Si4Sn3Ge (Fmm2)

This crystal was built from SiGe (Pmma; itself made from Si by substitution) by replacing 75% of the Ge by Sn in an ordered pattern.

Method
The geometry is from PBE (420 eV cutoff) under symmetry constraints. Values from the machine-learned potential PET-OMat-S follow a separate relaxation.

Computing times, on virtual CPUs of a shared Intel Xeon (Granite Rapids) server
Method | k-points | One run
PBE | 8×8×8 | 5.1 min on 1 CPU
PET-OMat-S | n/a | under 1 s on 1 CPU
One run is the wall time to compute the 8-atom cell from scratch, at fixed geometry with those k-points, plus any analysis of its bands, orbitals and charges, which differs between methods.

Structure
The crystal is orthorhombic (Fmm2). Its primitive cell in fractional coordinates:
a, b, c = 5.918, 5.918, 7.28 Å; α, β, γ = 113.64°, 113.64°, 90.78°
Si 0.1689 0.1931 0.6121
Si 0.6931 0.6689 0.6121
Si 0.824 0.824 0.398
Si 0.324 0.324 0.398
Sn 0.957 0.457 0.1404
Sn 0.4333 0.9333 0.1404
Sn 0.5503 0.0503 0.8506
Ge 0.0492 0.5492 0.8485

Properties
Property | PBE | PET-OMat-S
Formation energy (eV/atom) | 0.133 | 0.136
Volume per atom (Å³) | 26.16 | 26.13
Bulk modulus (GPa) | 58 | 57
Shear modulus (GPa) | 38 | 35

It has no band gap in PBE.

Stability
At 0 K, PBE finds no imaginary vibration at the zone centre. In PBE it is unstable against its elements.